Relaxed structures: RbVMnO6

Biaxial strain was applied to RbVMnO6 in the (100) plane. Positive strain is tensile. Indices refer to the conventional cell of the ordered crystal (Imma). On the cubic axes of the simpler crystal in which V and Mn aren't told apart, (100) is of the type {110}. The atoms and the rest of the lattice relaxed, so that the only stress is the imposed one.

RbVMnO6 (Imma), +0.75% biaxial strain in the (100) plane, spin-polarized, relaxed in LDA:
{"group": "Imma", "cell": {"a": 6.691, "b": 6.942, "c": 9.692}, "sites": [["Mn", "4d", 0.25, 0.25, 0.75], ["O", "4e", 0, 0.25, 0.4385], ["O", "4e", 0, 0.25, 0.808], ["O", "16j", 0.1905, 0.0693, 0.6256], ["Rb", "4e", 0, 0.25, 0.1206], ["V", "4b", 0, 0, 0.5]]}

RbVMnO6 (Imma), +1.5% biaxial strain in the (100) plane, spin-polarized, relaxed in LDA:
{"group": "Imma", "cell": {"a": 6.665, "b": 6.994, "c": 9.764}, "sites": [["Mn", "4d", 0.25, 0.25, 0.75], ["O", "4e", 0, 0.25, 0.4399], ["O", "4e", 0, 0.25, 0.8066], ["O", "16j", 0.1907, 0.0702, 0.6255], ["Rb", "4e", 0, 0.25, 0.119], ["V", "4b", 0, 0, 0.5]]}

RbVMnO6 (Imma), +2.25% biaxial strain in the (100) plane, spin-polarized, relaxed in LDA:
{"group": "Imma", "cell": {"a": 6.641, "b": 7.046, "c": 9.836}, "sites": [["Mn", "4d", 0.25, 0.25, 0.75], ["O", "4e", 0, 0.25, 0.4412], ["O", "4e", 0, 0.25, 0.8052], ["O", "16j", 0.1909, 0.071, 0.6253], ["Rb", "4e", 0, 0.25, 0.1169], ["V", "4b", 0, 0, 0.5]]}

RbVMnO6 (Imma), +2.25% biaxial strain in the (100) plane, other dimensions held, spin-polarized, relaxed in LDA:
{"group": "Imma", "cell": {"a": 6.719, "b": 7.046, "c": 9.836}, "sites": [["Mn", "4d", 0.25, 0.25, 0.75], ["O", "4e", 0, 0.25, 0.4413], ["O", "4e", 0, 0.25, 0.8057], ["O", "16j", 0.1892, 0.0712, 0.6256], ["Rb", "4e", 0, 0.25, 0.1187], ["V", "4b", 0, 0, 0.5]]}
